Relaxed structures: AgCuNiSn

In AgCuNiSn, every Ag atom was replaced by Pd, In or Au. Each began in the structure of AgCuNiSn, and the atoms and the lattice relaxed within its symmetry.

PdCuNiSn (F-43m), held on the lattice of AgCuNiSn, spin-polarized, relaxed in PBEsol (VASP):
{"group": "F-43m", "cell": {"a": 6.204}, "sites": [["Cu", "4c", 0.25, 0.25, 0.25], ["Ni", "4b", 0, 0, 0.5], ["Pd", "4d", 0.25, 0.25, 0.75], ["Sn", "4a", 0, 0, 0]]}
